Computed properties of Zr3Zn2In (P4/mmm)

This crystal was built from Hf3Zn2In (P4/mmm) by replacing Hf by Zr.

The geometry is from r2SCAN (our DFT code, 500 eV cutoff) under symmetry constraints. Values from the hybrid HSE06 (our DFT code), PBEsol (our DFT code) and the machine-learned potential MACE-MPA-0 follow a separate relaxation.

Computing times, on virtual CPUs of a shared AMD EPYC server
Method | k-points | One run
r2SCAN (our DFT code) | 13×13×3 | 36 s on 1 CPU
PBEsol (our DFT code) | 13×13×3 | 22 s on 1 CPU
r2SCAN-L (VASP) | 13×13×3 | not given
r2SCAN+SOC (our DFT code) | 13×13×3 | 2.7 min on 2 CPUs
HSE06 (our DFT code) | 11×11×3 | 27 s on 6 CPUs
MACE-MPA-0 | n/a | under 1 s on 1 CPU
One run is the wall time to compute the 6-atom cell from scratch, at fixed geometry with those k-points, plus any analysis of its bands, orbitals and charges, which differs between methods.

HSE06 tends to make a metal's bands too wide and its moments too large, so a GGA is often nearer to measurement. The density of states is a broadened average over interpolated bands, and can be 20% or more from the value at the Fermi level itself.

The crystal is tetragonal (P4/mmm). Its primitive cell in JSON:
{"lattice_angstrom": [[0.0, 3.0781, 0.0], [0.0, 0.0, 3.0781], [12.347, 0.0, 0.0]], "species": ["Zn", "Zn", "In", "Zr", "Zr", "Zr"], "fractional": [[0.5, 0.5, 0.1574], [0.5, 0.5, 0.8426], [0.5, 0.5, 0.5], [0.0, 0.0, 0.0], [0.0, 0.0, 0.3103], [0.0, 0.0, 0.6897]]}

At 0 K, r2SCAN finds no imaginary vibration at the zone centre.

Formation energy (eV/atom): r2SCAN gives −0.331, HSE06 gives −0.291, PBEsol gives −0.316, MACE-MPA-0 gives −0.278
Volume per atom (Å³): r2SCAN gives 19.50, HSE06 gives 19.61, PBEsol gives 18.90, MACE-MPA-0 gives 19.81
Bulk modulus (GPa): HSE06 gives 102, PBEsol gives 108, MACE-MPA-0 gives 94
Density of states at E_F (states/eV per atom): r2SCAN gives 0.81, HSE06 gives 0.69, PBEsol gives 0.81
Shear modulus (GPa): HSE06 gives 42, PBEsol gives 48, MACE-MPA-0 gives 40
Debye temperature from elasticity (K): HSE06 gives 297, PBEsol gives 314, MACE-MPA-0 gives 287

It has no band gap in r2SCAN, and the states at the Fermi level are mainly Zr d. It has none in HSE06 either.